TaNbWC3 (P-62m)

This crystal was built from TaNbWN3 (P-6; itself made from TaN by substitution) by replacing N by C, then rearranging the Nb and W atoms into a pattern of space group P-62m.

Quantum ESPRESSO relaxed the cell in PBE, with GBRV 1.5 ultrasoft PBE pseudopotentials, cutoffs of 50 Ry for the orbitals and 400 Ry for the density, and Gaussian smearing of 0.1 eV. A copy was also relaxed with the machine-learned potential PET-OMat-S.

Computing times, on virtual CPUs of a shared server
Method | k-points | One run
PBE (Quantum ESPRESSO) | 7×7×5 | 2.1 min on 8 CPUs
PET-OMat-S | n/a | under 1 s on 1 CPU
One run is the wall time to compute the 12-atom cell from scratch, at fixed geometry with those k-points, plus any analysis of its bands, orbitals and charges, which differs between methods.

The density of states is a broadened average over interpolated bands, and can be 20% or more from the value at the Fermi level itself. The formation energy's elemental references include diamond-cubic C.

data_TaNbWC3
_symmetry_space_group_name_H-M 'P-62m'
_symmetry_Int_Tables_number 189
_cell_length_a 5.273
_cell_length_b 5.273
_cell_length_c 5.902
_cell_angle_alpha 90
_cell_angle_beta 90
_cell_angle_gamma 120
loop_
_atom_site_label
_atom_site_fract_x
_atom_site_fract_y
_atom_site_fract_z
C1 0 0.3993 0.2585
Nb1 0.3333 0.6667 0
W1 0.3333 0.6667 0.5
Ta1 0 0 0.2498

At 0 K, PET-OMat-S finds no imaginary vibration in a supercell of 48 atoms.

Method | Formation energy (eV/atom) | Volume per atom (Å³) | Bulk modulus (GPa) | Density of states within 0.4 eV of E_F (states/eV per atom)
PBE | −0.055 | 11.85 | n/a | 0.47
PET-OMat-S | −0.055 | 11.91 | 283 | n/a

It has no band gap in PBE.